Relaxed structures from a DFT study of Se on O's site in HfO2 (Pca21)

They can include metastable forms and reference structures, such as a clean host or a free molecule. Learned potentials proposed many of the starting structures, and made any amorphous part.

A periodic cell (Hf32O63Se, charge +1, atomic moments summing to 0.8 μB), relaxed in r2SCAN:
96
Lattice="10.4923 0 0 5.2462 -10.0601 0 5.2462 0 -10.1175" pbc="T T T"
Hf 10.689 -8.881 -10.089
Hf 15.888 -8.865 -10.112
Hf 13.289 -6.179 -10.108
Hf 15.891 -3.828 -10.104
Hf 8.047 -1.159 -10.098
O 9.187 -4.776 -8.967
O 14.51 -9.863 -8.869
O 19.765 -9.869 -8.864
O 11.873 -5.196 -8.858
O 11.881 -0.182 -8.871
O 17.092 -5.243 -8.827
O 14.491 -4.806 -8.845
O 6.662 -0.184 -8.848
O 8.423 -7.262 -8.412
O 11.218 -2.831 -8.361
O 11.197 -7.927 -8.3
O 16.379 -7.914 -8.284
O 13.791 -7.191 -8.312
O 5.902 -2.848 -8.31
O 8.569 -2.157 -8.308
O 13.798 -2.138 -8.319
Hf 10.09 -6.289 -7.917
Hf 12.961 -8.869 -7.562
Hf 18.153 -8.933 -7.587
Hf 15.533 -6.195 -7.574
Hf 7.65 -3.851 -7.606
Hf 12.964 -3.787 -7.607
Hf 10.306 -1.169 -7.627
Hf 5.078 -1.149 -7.602
O 8.837 -5.054 -6.507
O 9.084 -9.881 -6.336
O 14.35 -9.875 -6.346
O 6.33 -5.204 -6.287
O 14.232 -4.874 -6.291
O 6.456 -0.213 -6.329
O 11.71 -0.224 -6.337
Se 11.435 -5.473 -6.034
O 9.791 -7.263 -5.887
O 9.748 -2.146 -5.865
O 7.175 -7.918 -5.791
O 15.073 -7.242 -5.754
O 7.161 -2.858 -5.787
O 4.513 -2.201 -5.836
O 12.52 -8.024 -5.66
O 12.346 -2.865 -5.735
Hf 10.693 -8.905 -5.067
Hf 15.941 -8.936 -5.06
Hf 8 -6.223 -5.082
Hf 8.031 -1.155 -5.106
Hf 13.318 -1.184 -5.066
Hf 5.408 -3.843 -5.041
Hf 13.468 -6.318 -4.866
Hf 10.544 -3.482 -4.67
O 9.313 -9.887 -3.808
O 14.512 -9.876 -3.801
O 6.729 -5.226 -3.769
O 9.319 -4.886 -3.825
O 14.672 -4.92 -3.757
O 6.67 -0.231 -3.787
O 11.925 -0.194 -3.796
O 12.043 -5.145 -3.579
O 8.79 -2.309 -3.429
O 5.983 -7.906 -3.256
O 11.242 -7.859 -3.296
O 8.64 -7.227 -3.28
O 6.03 -2.835 -3.26
O 3.414 -2.213 -3.314
O 13.906 -7.236 -3.079
O 11.313 -2.729 -3.02
Hf 7.741 -8.869 -2.542
Hf 12.913 -8.908 -2.524
Hf 10.366 -6.193 -2.52
Hf 7.726 -3.862 -2.545
Hf 5.093 -1.174 -2.534
Hf 10.328 -1.049 -2.459
Hf 5.177 -6.23 -2.444
Hf 13.041 -3.82 -2.431
O 9.096 -9.863 -1.275
O 14.332 -9.828 -1.263
O 3.873 -4.87 -1.285
O 9.099 -4.821 -1.276
O 6.462 -0.178 -1.269
O 6.504 -5.18 -1.25
O 11.684 -5.196 -1.193
O 1.242 -0.166 -1.248
O 12.366 -7.877 -0.762
O 7.155 -7.845 -0.758
O 7.177 -2.816 -0.772
O 4.525 -2.18 -0.761
O 9.778 -7.182 -0.723
O 9.772 -2.128 -0.721
O 1.946 -2.875 -0.617
O 4.584 -7.133 -0.55
Hf 13.193 -6.174 -0.066
Hf 5.433 -3.829 -0.011
Hf 8.027 -1.145 -0.002

A periodic cell (Hf32O63Se, charge +3, atomic moments summing to 0.9 μB), relaxed in r2SCAN:
96
Lattice="10.4923 0 0 5.2462 -10.0601 0 5.2462 0 -10.1175" pbc="T T T"
Hf 10.691 -8.863 -10.075
Hf 15.893 -8.871 -10.112
Hf 13.279 -6.168 -10.077
Hf 8.033 -1.16 -10.107
O 9.173 -4.746 -8.991
O 14.502 -9.855 -8.881
O 19.76 -9.858 -8.863
O 17.088 -5.235 -8.865
O 14.494 -4.785 -8.853
O 6.655 -0.164 -8.854
O 11.876 -0.179 -8.881
O 11.855 -5.199 -8.751
O 8.461 -7.247 -8.405
O 5.915 -2.828 -8.357
O 16.404 -7.906 -8.288
O 13.798 -7.194 -8.307
O 11.22 -2.827 -8.349
O 8.568 -2.15 -8.322
O 13.801 -2.115 -8.322
O 11.182 -7.91 -8.249
Hf 10.089 -6.233 -7.969
Hf 10.304 -1.151 -7.65
Hf 12.972 -8.879 -7.581
Hf 18.161 -8.93 -7.607
Hf 15.532 -6.189 -7.604
Hf 7.63 -3.828 -7.623
Hf 12.982 -3.745 -7.601
Hf 5.088 -1.139 -7.627
O 8.832 -5.098 -6.545
O 14.378 -9.857 -6.356
O 9.138 -9.823 -6.322
O 6.295 -5.175 -6.286
O 14.123 -4.964 -6.316
O 11.757 -0.254 -6.339
O 6.478 -0.235 -6.333
O 4.46 -2.236 -5.891
O 9.724 -2.13 -5.903
O 7.263 -7.912 -5.794
O 15.148 -7.269 -5.77
Se 11.276 -5.622 -5.76
O 7.157 -2.861 -5.789
O 10.07 -7.004 -5.712
O 12.283 -2.987 -5.721
O 12.545 -8.046 -5.641
Hf 15.982 -8.968 -5.058
Hf 7.927 -6.173 -5.05
Hf 13.321 -1.195 -5.082
Hf 8.039 -1.14 -5.129
Hf 10.733 -8.981 -5.025
Hf 5.4 -3.806 -5.014
Hf 13.572 -6.411 -4.892
Hf 10.436 -3.43 -4.645
O 9.302 -9.923 -3.817
O 14.523 -9.886 -3.809
O 9.266 -4.889 -3.814
O 14.651 -4.929 -3.772
O 6.665 -0.224 -3.802
O 11.936 -0.212 -3.794
O 6.697 -5.215 -3.737
O 11.975 -5.24 -3.697
O 8.811 -2.326 -3.464
O 5.988 -7.904 -3.268
O 11.225 -7.897 -3.258
O 8.62 -7.245 -3.313
O 6.036 -2.819 -3.265
O 3.425 -2.243 -3.349
O 13.926 -7.239 -3.057
O 11.313 -2.745 -3.032
Hf 7.73 -8.877 -2.529
Hf 12.919 -8.908 -2.511
Hf 10.291 -6.253 -2.493
Hf 7.716 -3.848 -2.511
Hf 13.048 -3.83 -2.476
Hf 5.09 -1.168 -2.517
Hf 5.187 -6.225 -2.418
Hf 10.34 -1.042 -2.443
O 9.096 -9.865 -1.282
O 14.348 -9.813 -1.26
O 11.702 -5.204 -1.296
O 3.868 -4.854 -1.307
O 9.093 -4.831 -1.272
O 6.475 -0.179 -1.276
O 6.499 -5.166 -1.2
O 1.24 -0.154 -1.245
O 12.374 -7.879 -0.752
O 7.142 -7.826 -0.758
O 7.174 -2.801 -0.766
O 4.523 -2.167 -0.762
O 9.757 -7.184 -0.707
O 1.959 -2.882 -0.671
O 9.763 -2.133 -0.742
O 4.595 -7.094 -0.511
Hf 13.187 -6.164 -0.089
Hf 5.427 -3.79 -0.004
Hf 10.653 -3.83 -0.026
Hf 8.031 -1.13 -0.009

A periodic cell (Hf32O63Se, charge +6), relaxed in r2SCAN:
96
Lattice="10.4923 0 0 5.2462 -10.0601 0 5.2462 0 -10.1175" pbc="T T T"
Hf 15.908 -8.874 -10.103
Hf 10.673 -8.838 -10.106
Hf 10.653 -3.783 -10.102
Hf 15.941 -3.845 -10.11
O 14.479 -9.855 -8.868
O 9.21 -4.775 -8.882
O 6.597 -0.239 -8.886
O 11.876 -0.182 -8.867
O 19.777 -9.795 -8.823
O 17.157 -5.227 -8.843
O 14.581 -4.872 -8.758
O 12.025 -5.212 -8.686
O 8.36 -7.266 -8.398
O 5.956 -2.82 -8.379
O 13.865 -2.072 -8.436
O 16.299 -7.918 -8.261
O 11.256 -2.843 -8.326
O 8.569 -2.139 -8.335
O 11.208 -7.862 -8.212
O 13.62 -7.197 -8.163
Hf 12.961 -9.194 -7.623
Hf 18.134 -8.987 -7.552
Hf 9.808 -6.273 -7.647
Hf 7.622 -3.778 -7.579
Hf 5.059 -1.171 -7.623
Hf 10.31 -1.18 -7.608
Hf 15.63 -6.223 -7.494
Hf 13.018 -3.558 -7.547
Se 12.309 -6.453 -7.221
O 13.498 -5.347 -6.437
O 9.049 -9.998 -6.294
O 14.319 -9.883 -6.307
O 6.239 -5.088 -6.252
O 8.928 -4.939 -6.322
O 6.426 -0.157 -6.321
O 11.684 -0.219 -6.311
O 14.784 -2.522 -6.06
O 12.497 -7.802 -5.961
O 9.7 -2.172 -5.901
O 7.13 -7.848 -5.831
O 9.734 -7.26 -5.83
O 12.228 -2.934 -5.783
O 7.084 -2.753 -5.804
O 15.017 -7.184 -5.63
Hf 10.593 -8.914 -5.054
Hf 15.948 -8.866 -5.026
Hf 8.058 -1.153 -5.032
Hf 13.239 -1.237 -5.039
Hf 7.996 -6.246 -4.938
Hf 5.476 -3.714 -4.887
Hf 10.467 -3.553 -4.715
Hf 13.326 -6.451 -4.526
O 11.904 -5.082 -3.941
O 14.593 -4.947 -3.856
O 9.309 -9.887 -3.801
O 14.521 -9.85 -3.764
O 11.95 -0.166 -3.784
O 6.653 -0.146 -3.793
O 6.733 -5.157 -3.683
O 9.307 -4.913 -3.74
O 11.518 -7.679 -3.529
O 8.844 -2.337 -3.467
O 3.52 -2.271 -3.396
O 6.06 -7.834 -3.258
O 8.73 -7.285 -3.271
O 6.126 -2.745 -3.227
O 11.363 -2.702 -3.174
O 13.99 -7.235 -2.867
Hf 7.736 -8.88 -2.493
Hf 12.946 -8.945 -2.454
Hf 10.385 -6.217 -2.537
Hf 7.784 -3.798 -2.455
Hf 13.027 -3.83 -2.542
Hf 5.106 -1.126 -2.506
Hf 10.377 -1.063 -2.465
Hf 5.241 -6.187 -2.398
O 9.125 -9.87 -1.27
O 11.767 -5.206 -1.338
O 3.922 -4.789 -1.313
O 6.501 -0.168 -1.269
O 1.257 -0.135 -1.251
O 14.39 -9.803 -1.238
O 9.169 -4.811 -1.247
O 6.557 -5.162 -1.143
O 12.341 -7.858 -0.759
O 9.777 -2.161 -0.791
O 7.177 -7.818 -0.707
O 9.775 -7.185 -0.715
O 1.95 -2.872 -0.748
O 7.177 -2.802 -0.719
O 4.547 -2.162 -0.749
O 4.612 -7.084 -0.517
Hf 8.109 -6.123 -0.069
Hf 13.241 -6.148 -0.108
Hf 2.794 -1.2 -0.034
Hf 8.064 -1.113 -0.033

A periodic cell (Hf32O63Se, charge +5, atomic moments summing to 0.8 μB), relaxed in r2SCAN:
96
Lattice="10.4923 0 0 5.2462 -10.0601 0 5.2462 0 -10.1175" pbc="T T T"
Hf 15.912 -8.883 -10.106
Hf 13.384 -6.189 -10.101
Hf 10.705 -3.686 -10.08
Hf 13.294 -1.113 -10.106
O 9.194 -4.719 -8.96
O 14.523 -9.862 -8.868
O 19.789 -9.861 -8.857
O 17.092 -5.204 -8.853
O 6.68 -0.25 -8.881
O 11.914 -0.145 -8.859
Hf 10.3 -6.435 -8.771
O 14.543 -4.805 -8.831
O 11.951 -5.194 -8.69
O 11.221 -8.075 -8.298
O 16.436 -7.87 -8.293
O 13.841 -7.206 -8.322
O 8.506 -7.148 -8.286
O 5.991 -2.837 -8.315
O 11.274 -2.778 -8.349
O 8.626 -2.157 -8.312
O 13.876 -2.128 -8.338
Hf 13.019 -8.916 -7.664
Hf 18.186 -8.862 -7.574
Hf 15.544 -6.196 -7.559
Hf 7.69 -3.822 -7.628
Hf 13.032 -3.728 -7.587
Hf 5.108 -1.142 -7.595
Hf 10.348 -1.122 -7.608
O 9.13 -9.846 -6.307
O 14.339 -9.787 -6.323
O 6.442 -5.19 -6.274
O 14.169 -4.921 -6.298
O 11.744 -0.199 -6.324
O 6.528 -0.131 -6.328
Se 10.805 -6.113 -6.198
O 9.243 -4.931 -6.235
O 12.189 -7.554 -5.867
O 4.492 -2.212 -5.855
O 12.29 -2.976 -5.762
O 7.2 -2.858 -5.804
O 9.782 -2.075 -5.847
O 7.194 -7.884 -5.742
O 15.049 -7.236 -5.73
O 9.755 -7.187 -5.389
Hf 13.27 -1.208 -5.076
Hf 8.065 -1.14 -5.112
Hf 10.679 -9.056 -4.978
Hf 15.951 -8.922 -5.028
Hf 7.879 -6.176 -4.951
Hf 5.444 -3.782 -5.019
Hf 13.514 -6.249 -4.84
Hf 10.468 -3.528 -4.708
O 11.887 -5.173 -3.934
O 9.268 -9.908 -3.797
O 14.49 -9.873 -3.796
O 14.623 -4.857 -3.756
O 6.662 -0.215 -3.806
O 11.905 -0.203 -3.799
O 6.646 -5.206 -3.671
O 9.24 -4.88 -3.746
O 8.79 -2.328 -3.453
O 11.241 -7.909 -3.262
O 6.04 -2.805 -3.276
O 3.391 -2.217 -3.319
O 5.944 -7.906 -3.197
O 8.526 -7.2 -3.178
O 13.891 -7.201 -3.094
O 11.29 -2.785 -3.085
Hf 7.712 -8.899 -2.498
Hf 12.93 -8.905 -2.498
Hf 10.289 -6.25 -2.539
Hf 7.728 -3.827 -2.482
Hf 13.013 -3.845 -2.511
Hf 5.084 -1.163 -2.524
Hf 10.323 -1.096 -2.51
Hf 5.159 -6.188 -2.416
O 9.112 -9.868 -1.264
O 14.378 -9.829 -1.27
O 11.654 -5.194 -1.341
O 3.791 -4.933 -1.303
O 1.287 -0.261 -1.289
O 6.489 -0.18 -1.272
O 9.088 -4.817 -1.245
O 6.447 -5.192 -1.105
O 7.186 -2.789 -0.754
O 4.529 -2.175 -0.795
O 7.14 -7.883 -0.677
O 12.407 -7.886 -0.733
O 9.803 -7.188 -0.722
O 1.971 -2.919 -0.675
O 9.78 -2.122 -0.745
O 4.592 -7.173 -0.462
Hf 13.045 -6.125 -0.085
Hf 5.492 -9.083 -0.037
Hf 10.642 -3.803 -0.015
Hf 2.821 -1.213 -0.007

A periodic cell (Hf32O63Se, charge +4), relaxed in r2SCAN:
96
Lattice="10.4923 0 0 5.2462 -10.0601 0 5.2462 0 -10.1175" pbc="T T T"
Hf 15.929 -8.872 -10.09
O 17.114 -5.236 -8.858
O 14.478 -4.85 -8.863
O 9.181 -4.83 -8.863
O 11.885 -10.039 -8.771
O 14.582 -9.881 -8.797
O 11.81 -5.34 -8.838
O 11.951 -0.193 -8.823
Se 10.49 -8.598 -8.739
O 19.802 -9.912 -8.634
O 8.856 -7.399 -8.424
O 16.508 -7.847 -8.292
O 13.75 -7.244 -8.326
O 5.927 -2.859 -8.33
O 11.172 -2.923 -8.308
O 13.817 -2.16 -8.296
O 8.516 -2.113 -8.28
Hf 15.53 -6.197 -7.58
Hf 12.939 -3.862 -7.589
Hf 7.645 -3.825 -7.622
Hf 10.335 -1.234 -7.573
Hf 18.082 -8.928 -7.458
Hf 10.244 -5.972 -7.478
Hf 13.14 -8.953 -7.449
Hf 5.087 -1.31 -7.421
O 6.457 -5.231 -6.349
O 11.694 -5.17 -6.306
O 14.313 -4.862 -6.341
O 9.069 -4.789 -6.344
O 6.482 -0.194 -6.286
O 11.656 -0.174 -6.31
O 9.054 -9.872 -6.228
O 14.368 -9.903 -6.227
O 12.343 -7.839 -5.878
O 9.744 -7.18 -5.844
O 14.989 -7.242 -5.8
O 7.112 -2.843 -5.818
O 12.397 -2.833 -5.806
O 9.765 -2.185 -5.77
O 7.114 -7.872 -5.712
O 4.512 -2.204 -5.723
Hf 10.657 -8.88 -5.075
Hf 8.031 -6.19 -5.051
Hf 13.251 -6.2 -5.06
Hf 5.422 -3.885 -5.08
Hf 15.884 -8.903 -4.995
Hf 10.665 -3.831 -5.036
Hf 8.025 -1.222 -5.011
Hf 13.264 -1.189 -5.005
O 14.445 -4.754 -3.851
O 9.368 -9.897 -3.76
O 6.609 -5.244 -3.818
O 11.882 -5.211 -3.79
O 9.251 -4.835 -3.812
O 6.67 -0.19 -3.784
O 11.973 -0.085 -3.831
O 14.562 -9.893 -3.715
O 11.193 -7.859 -3.303
O 8.587 -7.198 -3.298
O 13.839 -7.2 -3.292
O 5.94 -2.898 -3.255
O 11.212 -2.842 -3.295
O 8.554 -2.211 -3.246
O 3.311 -2.12 -3.192
O 5.897 -7.902 -3.028
Hf 7.939 -8.939 -2.596
Hf 4.998 -5.981 -2.604
Hf 12.854 -8.871 -2.548
Hf 10.323 -6.179 -2.54
Hf 7.683 -3.892 -2.526
Hf 12.917 -3.805 -2.534
Hf 10.283 -1.297 -2.514
Hf 5.114 -1.218 -2.492
O 1.284 -0.282 -1.368
O 6.443 -5.195 -1.281
O 11.7 -5.195 -1.278
O 9.078 -4.84 -1.278
O 3.821 -4.731 -1.307
O 9.119 -9.865 -1.223
O 14.273 -9.874 -1.244
Hf 5.403 -8.627 -1.182
O 6.452 -0.175 -1.244
O 7.223 -7.89 -0.76
O 4.452 -6.976 -0.827
O 12.394 -7.851 -0.749
O 9.794 -7.201 -0.734
O 1.883 -2.849 -0.69
O 7.122 -2.85 -0.725
O 4.514 -2.153 -0.669
O 9.744 -2.186 -0.732
Hf 13.21 -6.127 -0.073
Hf 8.047 -6.207 -0.016
Hf 5.387 -3.858 -0.005
Hf 10.635 -3.867 -0.007
Hf 2.785 -1.159 0.001
Hf 8.005 -1.215 -0.004

A periodic cell (Hf32O63Se, charge +3, atomic moments summing to 0.8 μB), relaxed in r2SCAN:
96
Lattice="10.4923 0 0 5.2462 -10.0601 0 5.2462 0 -10.1175" pbc="T T T"
Hf 18.532 -6.198 -10.112
Hf 15.903 -3.885 -10.113
O 19.815 -9.825 -8.899
O 11.842 -5.188 -8.877
O 9.155 -4.63 -8.854
O 6.656 -0.198 -8.91
O 11.954 -0.176 -8.856
O 14.617 -9.891 -8.821
O 17.154 -5.217 -8.818
O 14.49 -5.031 -8.834
O 13.175 -7.433 -8.428
O 16.426 -7.843 -8.329
Se 11.342 -7.619 -8.319
O 8.729 -7.139 -8.282
O 5.889 -2.869 -8.303
O 11.18 -2.914 -8.29
O 13.814 -2.183 -8.328
O 8.528 -2.029 -8.185
Hf 18.2 -8.853 -7.599
Hf 12.968 -3.853 -7.561
Hf 7.602 -3.73 -7.577
Hf 5.046 -1.159 -7.611
Hf 13.127 -9.291 -7.465
Hf 15.684 -6.135 -7.504
Hf 10.429 -1.225 -7.545
Hf 10.095 -5.709 -7.418
O 9.125 -9.815 -6.362
O 6.435 -5.164 -6.289
O 11.691 -5.152 -6.282
O 14.318 -4.858 -6.308
O 6.496 -0.256 -6.343
O 11.772 -0.15 -6.347
O 14.45 -9.983 -6.228
O 8.959 -4.679 -6.194
O 14.985 -7.271 -5.892
O 12.442 -7.966 -5.837
O 7.158 -7.831 -5.824
O 12.428 -2.823 -5.793
O 4.536 -2.155 -5.813
O 9.796 -7.104 -5.738
O 7.125 -2.833 -5.736
O 9.846 -2.179 -5.711
Hf 10.666 -8.849 -5.071
Hf 13.324 -1.155 -5.071
Hf 15.95 -8.892 -5.046
Hf 8.034 -6.213 -4.97
Hf 13.294 -6.223 -5.048
Hf 5.392 -3.811 -5.006
Hf 8.066 -1.245 -4.97
Hf 10.714 -3.805 -4.931
O 9.304 -9.862 -3.815
O 14.549 -9.879 -3.782
O 6.662 -5.209 -3.777
O 11.959 -5.223 -3.761
O 14.547 -4.872 -3.784
O 6.666 -0.18 -3.811
O 11.922 -0.199 -3.833
O 9.322 -4.857 -3.744
O 5.987 -7.894 -3.295
O 11.223 -7.877 -3.283
O 13.858 -7.238 -3.307
O 3.363 -2.187 -3.266
O 8.594 -7.202 -3.218
O 11.258 -2.88 -3.185
O 5.973 -2.846 -3.224
O 8.611 -2.213 -3.234
Hf 7.74 -8.916 -2.561
Hf 12.95 -8.892 -2.557
Hf 10.337 -1.209 -2.563
Hf 5.086 -6.24 -2.538
Hf 10.362 -6.21 -2.511
Hf 7.705 -3.876 -2.525
Hf 13.002 -3.868 -2.491
Hf 5.09 -1.153 -2.536
O 9.099 -9.869 -1.26
O 14.324 -9.93 -1.323
O 6.476 -5.238 -1.28
O 9.102 -4.82 -1.257
O 1.273 -0.283 -1.348
O 6.477 -0.196 -1.276
O 11.719 -5.233 -1.238
O 3.871 -4.888 -1.248
O 7.096 -7.905 -0.825
O 4.511 -7.272 -0.764
O 12.411 -7.877 -0.732
O 9.743 -7.218 -0.691
O 1.947 -2.905 -0.651
O 7.163 -2.875 -0.713
O 4.543 -2.172 -0.719
O 9.812 -2.174 -0.707
Hf 5.378 -9.052 -0.253
Hf 8.007 -6.186 -0.134
Hf 10.694 -8.895 -0.015
Hf 5.423 -3.846 -0.039
Hf 2.827 -1.202 -0.015
Hf 8.038 -1.197 -0.016

A periodic cell (Hf32O63Se, charge +3, atomic moments summing to 0.8 μB), relaxed in r2SCAN:
96
Lattice="10.4923 0 0 5.2462 -10.0601 0 5.2462 0 -10.1175" pbc="T T T"
Hf 8.04 -1.197 -10.111
O 9.094 -4.629 -9.012
O 14.628 -9.918 -8.85
O 19.793 -9.826 -8.867
O 17.128 -5.255 -8.858
O 11.911 -5.196 -8.922
O 14.528 -4.865 -8.861
O 6.678 -0.029 -8.896
O 11.92 -0.257 -8.845
O 13.788 -7.276 -8.364
O 5.909 -2.811 -8.358
O 16.529 -7.876 -8.336
O 13.797 -2.142 -8.315
O 11.081 -3.056 -8.215
O 8.51 -2.071 -8.219
O 8.858 -7.177 -8.131
Hf 10.284 -5.458 -7.655
Hf 13.189 -9.052 -7.6
Hf 18.135 -8.951 -7.558
Hf 15.56 -6.218 -7.598
Hf 7.561 -3.776 -7.61
Hf 13.017 -3.83 -7.586
Hf 10.369 -1.253 -7.561
Hf 5.068 -1.151 -7.561
Se 10.673 -7.827 -7.45
O 9.063 -9.902 -6.289
O 14.403 -9.922 -6.301
O 6.416 -5.207 -6.344
O 11.721 -5.115 -6.292
O 14.315 -4.867 -6.337
O 9.025 -4.714 -6.316
O 6.535 -0.256 -6.332
O 11.716 -0.167 -6.336
O 12.334 -7.869 -6.013
O 7.159 -7.865 -5.796
O 14.977 -7.26 -5.824
O 7.133 -2.872 -5.759
O 12.417 -2.817 -5.798
O 4.539 -2.184 -5.807
O 9.818 -2.155 -5.723
O 9.824 -7.139 -5.403
Hf 13.285 -6.19 -5.07
Hf 10.667 -8.995 -4.977
Hf 15.925 -8.891 -5.028
Hf 7.993 -6.182 -5.041
Hf 5.401 -3.855 -5.042
Hf 10.687 -3.802 -4.965
Hf 8.05 -1.219 -5.046
Hf 13.287 -1.191 -5.03
O 9.284 -9.885 -3.757
O 14.518 -9.88 -3.804
O 6.64 -5.231 -3.809
O 11.912 -5.228 -3.794
O 14.517 -4.874 -3.83
O 9.268 -4.832 -3.799
O 6.661 -0.211 -3.797
O 11.911 -0.193 -3.804
O 13.827 -7.228 -3.303
O 5.947 -7.924 -3.221
O 11.236 -7.921 -3.243
O 8.534 -7.179 -3.201
O 5.948 -2.887 -3.213
O 11.231 -2.865 -3.218
O 3.355 -2.194 -3.25
O 8.582 -2.192 -3.247
Hf 10.32 -6.226 -2.569
Hf 10.314 -1.192 -2.563
Hf 7.719 -8.902 -2.514
Hf 12.959 -8.892 -2.538
Hf 5.082 -6.225 -2.548
Hf 7.716 -3.886 -2.546
Hf 12.967 -3.87 -2.533
Hf 5.084 -1.191 -2.505
O 14.357 -9.884 -1.296
O 11.732 -5.252 -1.283
O 6.485 -5.242 -1.309
O 3.867 -4.871 -1.329
O 9.111 -4.846 -1.279
O 1.229 -0.249 -1.307
O 6.483 -0.196 -1.269
O 9.079 -9.882 -1.242
O 9.798 -7.226 -0.75
O 7.117 -7.915 -0.683
O 12.451 -7.905 -0.702
O 4.537 -7.206 -0.69
O 1.941 -2.894 -0.7
O 7.165 -2.858 -0.713
O 4.537 -2.16 -0.703
O 9.792 -2.176 -0.733
Hf 5.384 -8.986 -0.172
Hf 13.258 -6.16 -0.074
Hf 5.446 -3.841 -0.13
Hf 10.696 -8.898 -0.022
Hf 8.066 -6.232 -0.041
Hf 10.652 -3.878 -0.04
Hf 8.057 -1.183 -0.019

A periodic cell (Hf32O63Se, charge -1, atomic moments summing to 0.7 μB), relaxed in r2SCAN:
96
Lattice="10.4923 0 0 5.2462 -10.0601 0 5.2462 0 -10.1175" pbc="T T T"
Hf 18.553 -6.241 -10.11
Hf 8.054 -1.156 -10.073
O 6.411 -0.513 -9.114
O 19.654 -9.837 -8.94
O 17.146 -5.219 -8.871
O 14.519 -4.78 -8.882
O 9.236 -4.735 -8.869
O 11.865 -0.21 -8.874
O 14.53 -9.847 -8.8
O 11.903 -5.228 -8.84
O 14.009 -7.155 -8.493
O 16.498 -7.878 -8.324
O 11.224 -2.887 -8.302
O 8.578 -2.148 -8.271
O 13.837 -2.146 -8.304
O 8.558 -7.099 -8.243
O 5.919 -2.93 -8.223
Se 11.199 -8.145 -7.972
Hf 15.631 -6.119 -7.657
Hf 18.212 -8.884 -7.63
Hf 7.664 -3.82 -7.582
Hf 12.993 -3.848 -7.591
Hf 10.36 -1.194 -7.602
Hf 5.131 -1.104 -7.627
Hf 10.244 -5.923 -7.514
Hf 13.517 -8.506 -7.104
O 9.145 -9.873 -6.356
O 11.818 -0.224 -6.376
O 6.481 -5.264 -6.311
O 11.711 -5.157 -6.282
O 9.057 -4.788 -6.286
O 14.403 -4.84 -6.34
O 6.619 -0.315 -6.316
O 14.547 -9.988 -6.224
O 15.01 -7.38 -5.963
O 7.215 -7.918 -5.767
O 12.466 -2.87 -5.761
O 4.6 -2.17 -5.761
O 9.831 -2.218 -5.776
O 7.205 -2.927 -5.722
O 9.843 -7.105 -5.612
O 12.564 -8.075 -5.3
Hf 10.708 -8.912 -5.101
Hf 5.442 -3.866 -5.052
Hf 8.051 -1.207 -5.064
Hf 13.364 -1.195 -5.094
Hf 16.03 -8.971 -5.046
Hf 8.059 -6.224 -5.026
Hf 13.308 -6.18 -5.037
Hf 10.694 -3.837 -4.995
O 11.946 -0.221 -3.859
O 9.304 -9.871 -3.814
O 14.539 -9.88 -3.793
O 6.668 -5.237 -3.783
O 11.926 -5.23 -3.767
O 14.56 -4.86 -3.797
O 9.292 -4.833 -3.782
O 6.643 -0.257 -3.781
O 5.973 -7.91 -3.279
O 8.583 -2.209 -3.254
O 11.148 -7.948 -3.166
O 8.552 -7.175 -3.203
O 13.865 -7.188 -3.188
O 5.956 -2.886 -3.218
O 11.232 -2.877 -3.218
O 3.351 -2.183 -3.242
Hf 7.742 -8.906 -2.558
Hf 12.921 -8.88 -2.592
Hf 10.305 -1.207 -2.569
Hf 5.093 -6.238 -2.509
Hf 10.34 -6.216 -2.536
Hf 7.705 -3.882 -2.529
Hf 12.981 -3.868 -2.497
Hf 5.093 -1.181 -2.529
O 1.249 -0.218 -1.423
O 9.095 -9.872 -1.256
O 14.314 -9.914 -1.329
O 6.468 -5.233 -1.26
O 11.713 -5.217 -1.258
O 3.859 -4.87 -1.259
O 9.093 -4.845 -1.272
O 6.463 -0.193 -1.266
O 7.143 -7.919 -0.768
O 9.802 -7.207 -0.765
O 12.428 -7.906 -0.712
O 4.549 -7.239 -0.702
O 1.95 -2.869 -0.689
O 7.181 -2.88 -0.714
O 4.566 -2.185 -0.712
O 9.79 -2.171 -0.745
Hf 5.4 -9.041 -0.191
Hf 10.654 -8.886 0.001
Hf 8.053 -6.228 -0.044
Hf 5.445 -3.855 -0.015
Hf 10.675 -3.833 -0.009
Hf 8.022 -1.17 -0.007
